Relaxed structures: In2AlGaAs2Sb2

Biaxial strain was applied to In2AlGaAs2Sb2 in the (001) plane. Positive strain is tensile. Indices refer to the conventional cell of the ordered crystal (Pm). The atoms and the rest of the lattice relaxed, so that the only stress is the imposed one.

In2AlGaAs2Sb2 (Pm), relaxed in LDA (VASP):
{"group": "Pm", "cell": {"a": 6.049, "b": 4.272, "c": 8.582, "beta": 90.01}, "sites": [["Al", "1b", 0.4809, 0.5, 0.2585], ["As", "1a", 0.2341, 0, 0.7382], ["As", "1a", 0.2641, 0, 0.2639], ["Ga", "1a", 0.0187, 0, 0.4949], ["In", "1a", 0.0179, 0, 0.0066], ["In", "1b", 0.4845, 0.5, 0.7399], ["Sb", "1b", 0.7307, 0.5, 0.0096], ["Sb", "1b", 0.7691, 0.5, 0.4884]]}

In2AlGaAs2Sb2 (Pm), relaxed in GAM (VASP):
{"group": "Pm", "cell": {"a": 6.283, "b": 4.434, "c": 8.911, "beta": 90.0}, "sites": [["Al", "1b", 0.4853, 0.5, 0.7417], ["As", "1a", 0.2332, 0, 0.2617], ["As", "1a", 0.269, 0, 0.7374], ["Ga", "1a", 0.0188, 0, 0.507], ["In", "1a", 0.0149, 0, 0.9927], ["In", "1b", 0.4835, 0.5, 0.2588], ["Sb", "1b", 0.7296, 0.5, 0.9883], ["Sb", "1b", 0.7657, 0.5, 0.5125]]}

In2AlGaAs2Sb2 (Pm), relaxed in optB88-vdW (CP2K):
{"group": "Pm", "cell": {"a": 6.216, "b": 4.375, "c": 8.843, "beta": 90.04}, "sites": [["Al", "1b", 0.4851, 0.5, 0.2597], ["As", "1a", 0.2307, 0, 0.737], ["As", "1a", 0.2697, 0, 0.2627], ["Ga", "1a", 0.0181, 0, 0.4904], ["In", "1a", 0.0184, 0, 0.0071], ["In", "1b", 0.4839, 0.5, 0.742], ["Sb", "1b", 0.7285, 0.5, 0.0125], ["Sb", "1b", 0.7656, 0.5, 0.4886]]}

In2AlGaAs2Sb2 (Pm), -3% biaxial strain in the (001) plane, relaxed in r2SCAN (our DFT code):
{"group": "Pm", "cell": {"a": 5.931, "b": 4.192, "c": 8.864, "beta": 90.01}, "sites": [["Al", "1b", 0.4845, 0.5, 0.2577], ["As", "1a", 0.2284, 0, 0.7381], ["As", "1a", 0.2628, 0, 0.2645], ["Ga", "1a", 0.0225, 0, 0.495], ["In", "1a", 0.0236, 0, 0.0071], ["In", "1b", 0.4893, 0.5, 0.74], ["Sb", "1b", 0.7244, 0.5, 0.0101], ["Sb", "1b", 0.7646, 0.5, 0.4874]]}

In2AlGaAs2Sb2 (Pm), -3% biaxial strain in the (001) plane, relaxed in PBEsol (our DFT code):
{"group": "Pm", "cell": {"a": 5.912, "b": 4.176, "c": 8.86, "beta": 90.01}, "sites": [["Al", "1b", 0.4845, 0.5, 0.2574], ["As", "1a", 0.2278, 0, 0.7388], ["As", "1a", 0.2614, 0, 0.2645], ["Ga", "1a", 0.0234, 0, 0.4955], ["In", "1a", 0.0253, 0, 0.0073], ["In", "1b", 0.4899, 0.5, 0.7396], ["Sb", "1b", 0.7237, 0.5, 0.0093], ["Sb", "1b", 0.764, 0.5, 0.4875]]}

In2AlGaAs2Sb2 (Pm), -3% biaxial strain in the (001) plane, relaxed in LDA (VASP):
{"group": "Pm", "cell": {"a": 5.867, "b": 4.145, "c": 8.793, "beta": 90.02}, "sites": [["Al", "1b", 0.4837, 0.5, 0.2575], ["As", "1a", 0.2285, 0, 0.7386], ["As", "1a", 0.26, 0, 0.2644], ["Ga", "1a", 0.0234, 0, 0.4959], ["In", "1a", 0.0255, 0, 0.0067], ["In", "1b", 0.4904, 0.5, 0.7399], ["Sb", "1b", 0.7243, 0.5, 0.009], ["Sb", "1b", 0.7643, 0.5, 0.488]]}

In2AlGaAs2Sb2 (Pm), -1.5% biaxial strain in the (001) plane, relaxed in r2SCAN (our DFT code):
{"group": "Pm", "cell": {"a": 6.023, "b": 4.257, "c": 8.756, "beta": 90.0}, "sites": [["Al", "1b", 0.4831, 0.5, 0.258], ["As", "1a", 0.2313, 0, 0.7381], ["As", "1a", 0.2648, 0, 0.2644], ["Ga", "1a", 0.0202, 0, 0.4948], ["In", "1a", 0.0196, 0, 0.0072], ["In", "1b", 0.4863, 0.5, 0.7398], ["Sb", "1b", 0.7277, 0.5, 0.0101], ["Sb", "1b", 0.767, 0.5, 0.4874]]}

In2AlGaAs2Sb2 (Pm), -1.5% biaxial strain in the (001) plane, relaxed in PBEsol (our DFT code):
{"group": "Pm", "cell": {"a": 6.004, "b": 4.24, "c": 8.756, "beta": 90.01}, "sites": [["Al", "1b", 0.4829, 0.5, 0.2581], ["As", "1a", 0.2308, 0, 0.7384], ["As", "1a", 0.2634, 0, 0.2642], ["Ga", "1a", 0.021, 0, 0.495], ["In", "1a", 0.0218, 0, 0.0071], ["In", "1b", 0.4871, 0.5, 0.7397], ["Sb", "1b", 0.7268, 0.5, 0.0097], ["Sb", "1b", 0.7663, 0.5, 0.4877]]}

In2AlGaAs2Sb2 (Pm), -1.5% biaxial strain in the (001) plane, relaxed in LDA (VASP):
{"group": "Pm", "cell": {"a": 5.958, "b": 4.209, "c": 8.688, "beta": 90.01}, "sites": [["Al", "1b", 0.4821, 0.5, 0.258], ["As", "1a", 0.2314, 0, 0.7384], ["As", "1a", 0.2621, 0, 0.2643], ["Ga", "1a", 0.0209, 0, 0.4955], ["In", "1a", 0.0219, 0, 0.0067], ["In", "1b", 0.4875, 0.5, 0.7398], ["Sb", "1b", 0.7274, 0.5, 0.0093], ["Sb", "1b", 0.7667, 0.5, 0.488]]}

In2AlGaAs2Sb2 (Pm), +1.5% biaxial strain in the (001) plane, relaxed in r2SCAN (our DFT code):
{"group": "Pm", "cell": {"a": 6.206, "b": 4.387, "c": 8.598, "beta": 90.01}, "sites": [["Al", "1b", 0.4819, 0.5, 0.7411], ["As", "1a", 0.2353, 0, 0.2621], ["As", "1a", 0.2674, 0, 0.7363], ["Ga", "1a", 0.0175, 0, 0.5059], ["In", "1a", 0.0139, 0, 0.993], ["In", "1b", 0.4815, 0.5, 0.2601], ["Sb", "1b", 0.7322, 0.5, 0.9897], ["Sb", "1b", 0.7703, 0.5, 0.5118]]}

In2AlGaAs2Sb2 (Pm), +1.5% biaxial strain in the (001) plane, relaxed in PBEsol (our DFT code):
{"group": "Pm", "cell": {"a": 6.187, "b": 4.369, "c": 8.556, "beta": 90.0}, "sites": [["Al", "1b", 0.4806, 0.5, 0.741], ["As", "1a", 0.2359, 0, 0.2618], ["As", "1a", 0.2669, 0, 0.7364], ["Ga", "1a", 0.0172, 0, 0.5058], ["In", "1a", 0.0142, 0, 0.9929], ["In", "1b", 0.4815, 0.5, 0.2603], ["Sb", "1b", 0.7329, 0.5, 0.9899], ["Sb", "1b", 0.7708, 0.5, 0.512]]}

In2AlGaAs2Sb2 (Pm), +1.5% biaxial strain in the (001) plane, relaxed in LDA (VASP):
{"group": "Pm", "cell": {"a": 6.14, "b": 4.337, "c": 8.487, "beta": 90.0}, "sites": [["Al", "1b", 0.4797, 0.5, 0.741], ["As", "1a", 0.2365, 0, 0.2619], ["As", "1a", 0.2657, 0, 0.7364], ["Ga", "1a", 0.017, 0, 0.5054], ["In", "1a", 0.0143, 0, 0.9934], ["In", "1b", 0.4818, 0.5, 0.2602], ["Sb", "1b", 0.7336, 0.5, 0.9902], ["Sb", "1b", 0.7713, 0.5, 0.5115]]}

In2AlGaAs2Sb2 (Pm), +3% biaxial strain in the (001) plane, relaxed in r2SCAN (our DFT code):
{"group": "Pm", "cell": {"a": 6.298, "b": 4.452, "c": 8.533, "beta": 90.03}, "sites": [["Al", "1b", 0.4814, 0.5, 0.7408], ["As", "1a", 0.2368, 0, 0.262], ["As", "1a", 0.2682, 0, 0.7366], ["Ga", "1a", 0.0167, 0, 0.5061], ["In", "1a", 0.0117, 0, 0.9929], ["In", "1b", 0.4792, 0.5, 0.2601], ["Sb", "1b", 0.7342, 0.5, 0.9898], ["Sb", "1b", 0.7718, 0.5, 0.5116]]}

In2AlGaAs2Sb2 (Pm), +3% biaxial strain in the (001) plane, relaxed in PBEsol (our DFT code):
{"group": "Pm", "cell": {"a": 6.278, "b": 4.434, "c": 8.487, "beta": 90.01}, "sites": [["Al", "1b", 0.4803, 0.5, 0.7407], ["As", "1a", 0.2375, 0, 0.2618], ["As", "1a", 0.2679, 0, 0.7367], ["Ga", "1a", 0.0162, 0, 0.506], ["In", "1a", 0.0117, 0, 0.9929], ["In", "1b", 0.4794, 0.5, 0.2603], ["Sb", "1b", 0.7347, 0.5, 0.9899], ["Sb", "1b", 0.7723, 0.5, 0.5117]]}

In2AlGaAs2Sb2 (Pm), +3% biaxial strain in the (001) plane, relaxed in LDA (VASP):
{"group": "Pm", "cell": {"a": 6.23, "b": 4.401, "c": 8.417, "beta": 90.01}, "sites": [["Al", "1b", 0.4794, 0.5, 0.7407], ["As", "1a", 0.2381, 0, 0.2619], ["As", "1a", 0.2667, 0, 0.7367], ["Ga", "1a", 0.016, 0, 0.5056], ["In", "1a", 0.0118, 0, 0.9934], ["In", "1b", 0.4797, 0.5, 0.2603], ["Sb", "1b", 0.7354, 0.5, 0.9903], ["Sb", "1b", 0.7728, 0.5, 0.5112]]}

In2AlGaAs2Sb2 (Pm), +3% biaxial strain in the (001) plane, relaxed in GAM (VASP):
{"group": "Pm", "cell": {"a": 6.472, "b": 4.567, "c": 8.785, "beta": 90.0}, "sites": [["Al", "1b", 0.5151, 0.5, 0.2587], ["As", "1a", 0.7297, 0, 0.2619], ["As", "1a", 0.7641, 0, 0.7384], ["Ga", "1a", 0.9828, 0, 0.4926], ["In", "1a", 0.9897, 0, 0.0072], ["In", "1b", 0.5199, 0.5, 0.7414], ["Sb", "1b", 0.232, 0.5, 0.4879], ["Sb", "1b", 0.2667, 0.5, 0.0119]]}

In2AlGaAs2Sb2 (Pm), +3% biaxial strain in the (001) plane, relaxed in optB88-vdW (CP2K):
{"group": "Pm", "cell": {"a": 6.401, "b": 4.507, "c": 8.678, "beta": 90.03}, "sites": [["Al", "1b", 0.4837, 0.5, 0.2598], ["As", "1a", 0.2351, 0, 0.7377], ["As", "1a", 0.2717, 0, 0.2623], ["Ga", "1a", 0.0166, 0, 0.4909], ["In", "1a", 0.0113, 0, 0.0075], ["In", "1b", 0.4792, 0.5, 0.7412], ["Sb", "1b", 0.733, 0.5, 0.0119], ["Sb", "1b", 0.7695, 0.5, 0.4887]]}

In2AlGaAs2Sb2 (Pm), +3% biaxial strain in the (001) plane, other dimensions held, relaxed in r2SCAN (our DFT code):
{"group": "Pm", "cell": {"a": 6.298, "b": 4.452, "c": 8.672, "beta": 90.01}, "sites": [["Al", "1b", 0.4825, 0.5, 0.2589], ["As", "1a", 0.236, 0, 0.7379], ["As", "1a", 0.2672, 0, 0.2633], ["Ga", "1a", 0.0176, 0, 0.494], ["In", "1a", 0.0127, 0, 0.0067], ["In", "1b", 0.4806, 0.5, 0.7402], ["Sb", "1b", 0.7331, 0.5, 0.0102], ["Sb", "1b", 0.7703, 0.5, 0.4887]]}

In2AlGaAs2Sb2 (Pm), +3% biaxial strain in the (001) plane, other dimensions held, relaxed in PBEsol (our DFT code):
{"group": "Pm", "cell": {"a": 6.278, "b": 4.434, "c": 8.65, "beta": 90.01}, "sites": [["Al", "1b", 0.4818, 0.5, 0.2589], ["As", "1a", 0.2364, 0, 0.7382], ["As", "1a", 0.2665, 0, 0.2631], ["Ga", "1a", 0.0174, 0, 0.4941], ["In", "1a", 0.013, 0, 0.0067], ["In", "1b", 0.481, 0.5, 0.7402], ["Sb", "1b", 0.7335, 0.5, 0.0101], ["Sb", "1b", 0.7704, 0.5, 0.4887]]}

In2AlGaAs2Sb2 (Pm), +3% biaxial strain in the (001) plane, other dimensions held, relaxed in LDA (VASP):
{"group": "Pm", "cell": {"a": 6.23, "b": 4.401, "c": 8.582, "beta": 90.01}, "sites": [["Al", "1b", 0.4809, 0.5, 0.2589], ["As", "1a", 0.2371, 0, 0.7381], ["As", "1a", 0.2652, 0, 0.2631], ["Ga", "1a", 0.0172, 0, 0.4945], ["In", "1a", 0.0131, 0, 0.0061], ["In", "1b", 0.4814, 0.5, 0.7404], ["Sb", "1b", 0.7342, 0.5, 0.0097], ["Sb", "1b", 0.7709, 0.5, 0.4892]]}
